Relaxed structures: CdGeAs2

In CdGeAs2, every Cd atom was replaced by Sn or Pb. Each began in the structure of CdGeAs2, and the atoms and the lattice relaxed within its symmetry.

CdGeAs2 (I-42d), relaxed in PBEsol (VASP):
{"group": "I-42d", "cell": {"a": 5.95, "c": 11.325}, "sites": [["As", "8d", 0.2245, 0.75, 0.625], ["Cd", "4a", 0, 0, 0], ["Ge", "4b", 0, 0, 0.5]]}

CdGeAs2 (I-42d), relaxed in LDA (GPAW):
{"group": "I-42d", "cell": {"a": 5.871, "c": 11.244}, "sites": [["As", "8d", 0.2271, 0.75, 0.625], ["Cd", "4a", 0, 0, 0], ["Ge", "4b", 0, 0, 0.5]]}

CdGeAs2 (I-42d), relaxed in mBEEF (VASP):
{"group": "I-42d", "cell": {"a": 5.981, "c": 11.403}, "sites": [["As", "8d", 0.2208, 0.75, 0.625], ["Cd", "4a", 0, 0, 0], ["Ge", "4b", 0, 0, 0.5]]}

CdGeAs2 (I-42d), relaxed in HSE12 (VASP):
{"group": "I-42d", "cell": {"a": 5.951, "c": 11.286}, "sites": [["As", "8d", 0.2196, 0.75, 0.625], ["Cd", "4a", 0, 0, 0], ["Ge", "4b", 0, 0, 0.5]]}

CdGeAs2 (I-42d), relaxed in WC (SIESTA):
{"group": "I-42d", "cell": {"a": 5.994, "c": 11.418}, "sites": [["As", "8d", 0.2265, 0.75, 0.625], ["Cd", "4a", 0, 0, 0], ["Ge", "4b", 0, 0, 0.5]]}

SnGeAs2 (I-42d), unstable to distortion according to a learned potential, relaxed in r2SCAN (GPAW) (doubtful: it relaxed to a cell whose proportions differ from the given one's by over 8%):
{"group": "I-42d", "cell": {"a": 6.803, "c": 8.846}, "sites": [["As", "8d", 0.2044, 0.75, 0.625], ["Ge", "4b", 0, 0, 0.5], ["Sn", "4a", 0, 0, 0]]}

SnGeAs2 (I-42d), unstable to distortion according to a learned potential, relaxed in WC (SIESTA):
{"group": "I-42d", "cell": {"a": 6.977, "c": 8.19}, "sites": [["As", "8d", 0.2085, 0.75, 0.625], ["Ge", "4b", 0, 0, 0.5], ["Sn", "4a", 0, 0, 0]]}

PbGeAs2 (I-42d), unstable to distortion according to a learned potential, relaxed in LDA (GPAW):
{"group": "I-42d", "cell": {"a": 6.985, "c": 8.045}, "sites": [["As", "8d", 0.191, 0.75, 0.625], ["Ge", "4b", 0, 0, 0.5], ["Pb", "4a", 0, 0, 0]]}

PbGeAs2 (I-42d), unstable to distortion according to a learned potential, relaxed in HSE12 (VASP):
{"group": "I-42d", "cell": {"a": 6.969, "c": 8.639}, "sites": [["As", "8d", 0.1829, 0.75, 0.625], ["Ge", "4b", 0, 0, 0.5], ["Pb", "4a", 0, 0, 0]]}

PbGeAs2 (I-42d), unstable to distortion according to a learned potential, relaxed in WC (SIESTA):
{"group": "I-42d", "cell": {"a": 7.103, "c": 8.278}, "sites": [["As", "8d", 0.191, 0.75, 0.625], ["Ge", "4b", 0, 0, 0.5], ["Pb", "4a", 0, 0, 0]]}

PbGeAs2 (I-42d), held on the lattice of CdGeAs2, relaxed in PBEsol (VASP):
{"group": "I-42d", "cell": {"a": 5.951, "c": 11.324}, "sites": [["As", "8d", 0.1919, 0.75, 0.625], ["Ge", "4b", 0, 0, 0.5], ["Pb", "4a", 0, 0, 0]]}

PbGeAs2 (I-42d), held on the lattice of CdGeAs2, relaxed in r2SCAN (GPAW):
{"group": "I-42d", "cell": {"a": 5.974, "c": 11.3}, "sites": [["As", "8d", 0.1886, 0.75, 0.625], ["Ge", "4b", 0, 0, 0.5], ["Pb", "4a", 0, 0, 0]]}

PbGeAs2 (I-42d), held on the lattice of CdGeAs2, relaxed in mBEEF (VASP):
{"group": "I-42d", "cell": {"a": 5.981, "c": 11.402}, "sites": [["As", "8d", 0.1892, 0.75, 0.625], ["Ge", "4b", 0, 0, 0.5], ["Pb", "4a", 0, 0, 0]]}

PbGeAs2 (I-42d), held on the lattice of CdGeAs2, relaxed in WC (SIESTA):
{"group": "I-42d", "cell": {"a": 5.995, "c": 11.418}, "sites": [["As", "8d", 0.1933, 0.75, 0.625], ["Ge", "4b", 0, 0, 0.5], ["Pb", "4a", 0, 0, 0]]}
